Magnetic moments of SrNiAs (P213)

The starting structure is that of SrIrP (P213), with Ir replaced by Ni, and P replaced by As.

Method
VASP relaxed the atoms and the lattice in PBE, with PBE PAW potentials (Ni_pv, As, Sr_sv), a 520 eV cutoff, Gaussian smearing of 0.1 eV and 4×4×4 k-points along the computed cell's own vectors. The spins are collinear and spin–orbit coupling is left out, so no moment has an orbital part. An atom's moment is the part within a sphere round it, so the atoms' moments needn't add up to the cell's.

Computing times, on virtual CPUs of a shared Intel Xeon server
Method | k-points | Work | Runs | Total CPU time
PBE (VASP) | 4×4×4 | 1 cell of 12 atoms, relaxed | 6 | 6.8 h
A total includes any relaxation, mostly from another method's geometry, and further runs for band edges, spin states, other properties or references, whose cells and meshes can differ.

The PBE formation energy is against the pure elements, each relaxed by the same method, and has no fitted corrections. In a test on known compounds, such values lay typically 0.05 eV per atom from measured enthalpies, and over 0.18 in one case of ten. It doesn't show whether the crystal is stable against other compounds.

Structure
The crystal is cubic, P213 (No. 198), with a = 6.402 Å. These and the sites are of the conventional cell, and the computed one has 12 atoms.

Element | Site | Position | Spin moment in PBE (μB)
Ni | 4a | 0.4072, 0.4072, 0.4072 | 0.00
As | 4a | 0.1700, 0.3300, 0.6700 | 0.00
Sr | 4a | 0.1166, 0.1166, 0.1166 | 0.00

Results
Property | Method and value
Net spin moment of the 12-atom cell | PBE gives 0.00 μB
Formation energy | PBE gives −0.749 eV/atom
Volume | PBE gives 21.86 Å³ per atom

In PBE the state given has no atom with a moment of 0.1 μB or more, and no gap or one of under 0.1 eV. Its spins started with sizes of 1.5 μB on Ni. The crystal was first relaxed from a start with parallel spins, and two other patterns of signs were then tried at that geometry. Both ended with much the same moments as the first. An order that wasn't tried may lie lower. The relaxation kept the symmetry of the atoms and their starting spins. Any distortions of under 0.02 Å were then averaged out.